Relaxed structures: KRhF6

In KRhF6, every K atom was replaced by Na or Cs. Each began in the structure of KRhF6, and the atoms and the lattice relaxed within its symmetry.

KRhF6 (R-3), spin-polarized, relaxed in GAM (VASP):
{"group": "R-3", "cell": {"a": 7.553, "c": 7.47}, "sites": [["F", "18f", 0.0744, 0.8445, 0.6499], ["K", "3a", 0, 0, 0], ["Rh", "3b", 0, 0, 0.5]]}

KRhF6 (R-3), spin-polarized, relaxed in HISS (our DFT code):
{"group": "R-3", "cell": {"a": 7.605, "c": 7.45}, "sites": [["F", "18f", 0.0868, 0.8616, 0.6436], ["K", "3a", 0, 0, 0], ["Rh", "3b", 0, 0, 0.5]]}

KRhF6 (R-3), spin-polarized, relaxed in LDA (SIESTA):
{"group": "R-3", "cell": {"a": 7.098, "c": 6.948}, "sites": [["F", "18f", 0.0524, 0.8196, 0.659], ["K", "3a", 0, 0, 0], ["Rh", "3b", 0, 0, 0.5]]}

NaRhF6 (R-3), spin-polarized, unstable to distortion according to a learned potential, relaxed in PBEsol (our DFT code):
{"group": "R-3", "cell": {"a": 7.285, "c": 6.99}, "sites": [["F", "18f", 0.0953, 0.5492, 0.3254], ["Na", "3a", 0, 0, 0], ["Rh", "3b", 0, 0, 0.5]]}

NaRhF6 (R-3), spin-polarized, unstable to distortion according to a learned potential, relaxed in HSE06 (our DFT code):
{"group": "R-3", "cell": {"a": 7.411, "c": 6.997}, "sites": [["F", "18f", 0.1007, 0.5627, 0.3222], ["Na", "3a", 0, 0, 0], ["Rh", "3b", 0, 0, 0.5]]}

NaRhF6 (R-3), spin-polarized, unstable to distortion according to a learned potential, relaxed in HISS (our DFT code):
{"group": "R-3", "cell": {"a": 7.354, "c": 7.036}, "sites": [["F", "18f", 0.1002, 0.5625, 0.32], ["Na", "3a", 0, 0, 0], ["Rh", "3b", 0, 0, 0.5]]}

NaRhF6 (R-3), spin-polarized, unstable to distortion according to a learned potential, relaxed in LDA (SIESTA):
{"group": "R-3", "cell": {"a": 6.888, "c": 6.688}, "sites": [["F", "18f", 0.0615, 0.2406, 0.6671], ["Na", "3a", 0, 0, 0], ["Rh", "3b", 0, 0, 0.5]]}

CsRhF6 (R-3), spin-polarized, relaxed in PBEsol (our DFT code):
{"group": "R-3", "cell": {"a": 7.886, "c": 7.906}, "sites": [["Cs", "3a", 0, 0, 0], ["F", "18f", 0.0629, 0.8471, 0.6385], ["Rh", "3b", 0, 0, 0.5]]}

CsRhF6 (R-3), spin-polarized, relaxed in GAM (VASP):
{"group": "R-3", "cell": {"a": 7.945, "c": 8.096}, "sites": [["Cs", "3a", 0, 0, 0], ["F", "18f", 0.0566, 0.8405, 0.6373], ["Rh", "3b", 0, 0, 0.5]]}

CsRhF6 (R-3), spin-polarized, relaxed in HSE06 (our DFT code):
{"group": "R-3", "cell": {"a": 8.11, "c": 8.142}, "sites": [["Cs", "3a", 0, 0, 0], ["F", "18f", 0.0864, 0.8722, 0.6311], ["Rh", "3b", 0, 0, 0.5]]}

CsRhF6 (R-3), spin-polarized, relaxed in HISS (our DFT code):
{"group": "R-3", "cell": {"a": 8.056, "c": 8.107}, "sites": [["Cs", "3a", 0, 0, 0], ["F", "18f", 0.0844, 0.8704, 0.6308], ["Rh", "3b", 0, 0, 0.5]]}

CsRhF6 (R-3), spin-polarized, relaxed in LDA (SIESTA):
{"group": "R-3", "cell": {"a": 7.438, "c": 7.529}, "sites": [["Cs", "3a", 0, 0, 0], ["F", "18f", 0.0361, 0.8171, 0.645], ["Rh", "3b", 0, 0, 0.5]]}
